Relaxed structures: NbMo3N4

In NbMo3N4, every Nb atom was replaced by V or Ta. Each began in the structure of NbMo3N4, and the atoms and the lattice relaxed within its symmetry.

NbMo3N4 (P2/m), unstable to distortion according to a learned potential, relaxed in LDA (SIESTA):
{"group": "P2/m", "cell": {"a": 4.908, "b": 2.846, "c": 5.651, "beta": 90.09}, "sites": [["Mo", "1c", 0, 0, 0.5], ["Mo", "1e", 0.5, 0.5, 0], ["Mo", "1h", 0.5, 0.5, 0.5], ["N", "2m", 0.3357, 0, 0.7479], ["N", "2n", 0.1672, 0.5, 0.2537], ["Nb", "1a", 0, 0, 0]]}

VMo3N4 (P2/m), relaxed in PBEsol (VASP):
{"group": "P2/m", "cell": {"a": 4.865, "b": 2.809, "c": 5.549, "beta": 90.02}, "sites": [["Mo", "1c", 0, 0, 0.5], ["Mo", "1e", 0.5, 0.5, 0], ["Mo", "1h", 0.5, 0.5, 0.5], ["N", "2m", 0.328, 0, 0.2454], ["N", "2n", 0.1615, 0.5, 0.7593], ["V", "1a", 0, 0, 0]]}

VMo3N4 (P2/m), relaxed in LDA (SIESTA):
{"group": "P2/m", "cell": {"a": 4.843, "b": 2.795, "c": 5.525, "beta": 90.03}, "sites": [["Mo", "1c", 0, 0, 0.5], ["Mo", "1e", 0.5, 0.5, 0], ["Mo", "1h", 0.5, 0.5, 0.5], ["N", "2m", 0.3277, 0, 0.2453], ["N", "2n", 0.1612, 0.5, 0.7596], ["V", "1a", 0, 0, 0]]}

TaMo3N4 (P2/m), relaxed in PBEsol (VASP):
{"group": "P2/m", "cell": {"a": 4.921, "b": 2.863, "c": 5.684, "beta": 90.14}, "sites": [["Mo", "1c", 0, 0, 0.5], ["Mo", "1e", 0.5, 0.5, 0], ["Mo", "1h", 0.5, 0.5, 0.5], ["N", "2m", 0.3347, 0, 0.7485], ["N", "2n", 0.1646, 0.5, 0.2517], ["Ta", "1a", 0, 0, 0]]}

TaMo3N4 (P2/m), relaxed in LDA (SIESTA):
{"group": "P2/m", "cell": {"a": 4.894, "b": 2.847, "c": 5.653, "beta": 90.14}, "sites": [["Mo", "1c", 0, 0, 0.5], ["Mo", "1e", 0.5, 0.5, 0], ["Mo", "1h", 0.5, 0.5, 0.5], ["N", "2m", 0.3342, 0, 0.7489], ["N", "2n", 0.1641, 0.5, 0.2509], ["Ta", "1a", 0, 0, 0]]}

VMo3N4 (P2/m), held on the lattice of NbMo3N4, relaxed in r2SCAN (VASP):
{"group": "P2/m", "cell": {"a": 4.961, "b": 2.88, "c": 5.711, "beta": 90.13}, "sites": [["Mo", "1c", 0, 0, 0.5], ["Mo", "1e", 0.5, 0.5, 0], ["Mo", "1h", 0.5, 0.5, 0.5], ["N", "2m", 0.3293, 0, 0.7551], ["N", "2n", 0.1616, 0.5, 0.2396], ["V", "1a", 0, 0, 0]]}

VMo3N4 (P2/m), held on the lattice of NbMo3N4, relaxed in PBEsol (VASP):
{"group": "P2/m", "cell": {"a": 4.928, "b": 2.858, "c": 5.674, "beta": 90.09}, "sites": [["Mo", "1c", 0, 0, 0.5], ["Mo", "1e", 0.5, 0.5, 0], ["Mo", "1h", 0.5, 0.5, 0.5], ["N", "2m", 0.3295, 0, 0.7543], ["N", "2n", 0.162, 0.5, 0.2414], ["V", "1a", 0, 0, 0]]}

VMo3N4 (P2/m), held on the lattice of NbMo3N4, relaxed in LDA (SIESTA):
{"group": "P2/m", "cell": {"a": 4.908, "b": 2.846, "c": 5.651, "beta": 90.09}, "sites": [["Mo", "1c", 0, 0, 0.5], ["Mo", "1e", 0.5, 0.5, 0], ["Mo", "1h", 0.5, 0.5, 0.5], ["N", "2m", 0.3292, 0, 0.7544], ["N", "2n", 0.1617, 0.5, 0.2409], ["V", "1a", 0, 0, 0]]}
